Relaxed structures: GeSi2C2Sn

In GeSi2C2Sn, every Ge atom was replaced by Ti, Zr, Ta or Pb. Each began in the structure of GeSi2C2Sn, and the atoms and the lattice relaxed within its symmetry.

ZrSi2C2Sn (Imm2), held on the lattice of GeSi2C2Sn, relaxed in PBEsol:
{"group": "Imm2", "cell": {"a": 3.203, "b": 3.557, "c": 15.752}, "sites": [["C", "2b", 0, 0.5, 0.3593], ["C", "2b", 0, 0.5, 0.9633], ["Si", "2a", 0, 0, 0.4073], ["Si", "2a", 0, 0, 0.7992], ["Sn", "2a", 0, 0, 0.0384], ["Zr", "2b", 0, 0.5, 0.6825]]}
